Relaxed structures: Ta3Nb5N8

The amount of O in Ta3Nb5N8 was varied, by putting it in place of one N atom (site 6 of 8) in cells of 48 and 16 atoms. In each cell the atoms and the lattice relaxed.

O substituting for N (site 6 of 8) in Ta3Nb5N8 (P3m1), 4.17% O, relaxed in r2SCAN (VASP):
{"group": "P31m", "cell": {"a": 5.105, "c": 23.085}, "sites": [["N", "1a", 0, 0, 0.1256], ["N", "1a", 0, 0, 0.2503], ["N", "1a", 0, 0, 0.5], ["N", "1a", 0, 0, 0.625], ["N", "1a", 0, 0, 0.75], ["N", "1a", 0, 0, 0.8754], ["N", "1a", 0, 0, 0.9995], ["N", "2b", "1/3", "2/3", 0.1255], ["N", "2b", "1/3", "2/3", 0.2503], ["N", "2b", "1/3", "2/3", 0.3745], ["N", "2b", "1/3", "2/3", 0.4999], ["N", "2b", "1/3", "2/3", 0.625], ["N", "2b", "1/3", "2/3", 0.75], ["N", "2b", "1/3", "2/3", 0.8754], ["N", "2b", "1/3", "2/3", 0.9995], ["Nb", "3c", 0, 0.3331, 0.5631], ["Nb", "3c", 0, "1/3", 0.8124], ["Nb", "3c", 0, 0.3334, 0.6877], ["Nb", "3c", 0, 0.3334, 0.0621], ["Nb", "3c", 0, 0.3368, 0.4387], ["O", "1a", 0, 0, 0.3742], ["Ta", "3c", 0, 0.3331, 0.187], ["Ta", "3c", 0, 0.3333, 0.9372], ["Ta", "3c", 0, 0.3371, 0.3118]]}

O substituting for N (site 6 of 8) in Ta3Nb5N8 (P3m1), 4.17% O, relaxed in PBEsol (VASP):
{"group": "P31m", "cell": {"a": 5.076, "c": 22.931}, "sites": [["N", "1a", 0, 0, 0.0004], ["N", "1a", 0, 0, 0.1249], ["N", "1a", 0, 0, 0.2501], ["N", "1a", 0, 0, 0.375], ["N", "1a", 0, 0, 0.4999], ["N", "1a", 0, 0, 0.7497], ["N", "1a", 0, 0, 0.8746], ["N", "2b", "1/3", "2/3", 0.0004], ["N", "2b", "1/3", "2/3", 0.1249], ["N", "2b", "1/3", "2/3", 0.2501], ["N", "2b", "1/3", "2/3", 0.375], ["N", "2b", "1/3", "2/3", 0.5], ["N", "2b", "1/3", "2/3", 0.6252], ["N", "2b", "1/3", "2/3", 0.7497], ["N", "2b", "1/3", "2/3", 0.8747], ["Nb", "3c", 0, 0.3331, 0.4369], ["Nb", "3c", 0, 0.3333, 0.1877], ["Nb", "3c", 0, 0.3333, 0.3123], ["Nb", "3c", 0, 0.3333, 0.9379], ["Nb", "3c", 0, 0.3365, 0.5613], ["O", "1a", 0, 0, 0.6255], ["Ta", "3c", 0, 0.3331, 0.813], ["Ta", "3c", 0, "1/3", 0.0628], ["Ta", "3c", 0, 0.3368, 0.688]]}

O substituting for N (site 6 of 8) in Ta3Nb5N8 (P3m1), 12.5% O, relaxed in r2SCAN (VASP):
16
Lattice="2.9424 0 0 -1.4712 2.5482 0 0 0 23.2806" pbc="T T T"
N 1.471 0.849 0.027
Ta 0 0 1.468
N 1.471 0.849 2.895
Nb 0 0 4.352
N 1.471 0.849 5.791
Nb 0 0 7.231
N 1.471 0.849 8.679
Nb 0 0 10.112
N 1.471 0.849 11.563
Nb 0 0 12.981
O 1.471 0.849 14.654
Ta 0 0 16.103
N 1.471 0.849 17.51
Ta 0 0 18.982
N 1.471 0.849 20.393
Nb 0 0 21.865

O substituting for N (site 6 of 8) in Ta3Nb5N8 (P3m1), 12.5% O, relaxed in PBEsol (VASP):
16
Lattice="2.926 0 0 -1.463 2.534 0 0 0 23.1113" pbc="T T T"
N 1.463 0.845 0.024
Ta 0 0 1.458
N 1.463 0.845 2.881
Nb 0 0 4.324
N 1.463 0.845 5.754
Nb 0 0 7.183
N 1.463 0.845 8.619
Nb 0 0 10.043
N 1.463 0.845 11.483
Nb 0 0 12.89
O 1.463 0.845 14.529
Ta 0 0 15.975
N 1.463 0.845 17.381
Ta 0 0 18.838
N 1.463 0.845 20.248
Nb 0 0 21.703
